Monoclinic Bi4Sb4Te5Se7 from first principles

Bi4Sb4Te5Se7 was built from BiSbTe3 (R-3m; itself made from Bi2Te3 by substitution) by replacing 58.3% of the Te by Se in an ordered pattern.

Method
We optimised the atoms and lattice with plane-wave PBE+D3(BJ) in VASP, keeping the symmetry.

Computing times, on virtual CPUs of a shared server
Method | k-points | One run
PBE+D3(BJ) (VASP) | 5×3×1 | 4.5 min on 2 CPUs
r2SCAN+D3(BJ) (VASP) | 5×3×1 | 12 min on 2 CPUs
HSE06 (VASP) | 3×2×1 | 9 min on 6 CPUs
One run is the wall time to compute the 20-atom cell from scratch, at fixed geometry with those k-points, plus any analysis of its bands, orbitals and charges, which differs between methods.

Properties
Formation energy (eV/atom): PBE+D3(BJ) gives −0.274
Volume per atom (Å³): PBE+D3(BJ) gives 29.33

It has no band gap in PBE+D3(BJ).

Stability
Its PBE+D3(BJ) energy of mixing from BiSbTe3 and BiSbSe3 in the C2/m structure is −5 meV/atom.

Structure
data_Bi4Sb4Te5Se7
_symmetry_space_group_name_H-M 'P2/m'
_symmetry_Int_Tables_number 10
_cell_length_a 7.25
_cell_length_b 4.19
_cell_length_c 19.462
_cell_angle_alpha 90
_cell_angle_beta 97.23
_cell_angle_gamma 90
loop_
_atom_site_label
_atom_site_fract_x
_atom_site_fract_y
_atom_site_fract_z
Sb1 0.6963 0 0.092
Sb2 0.1961 0.5 0.0915
Te1 0.1052 0.5 0.8178
Te2 0.3925 0 0.182
Se1 0 0 0
Se2 0.5 0.5 0
Se3 0.1086 0 0.3184
Se4 0.6021 0.5 0.3121
Se5 0.5 0 0.5
Te3 0 0.5 0.5
Bi1 0.2075 0 0.6063
Bi2 0.3077 0.5 0.3983

Sb has 3 Se at 2.99 to 3.01 and 3 Te at 2.98 Å.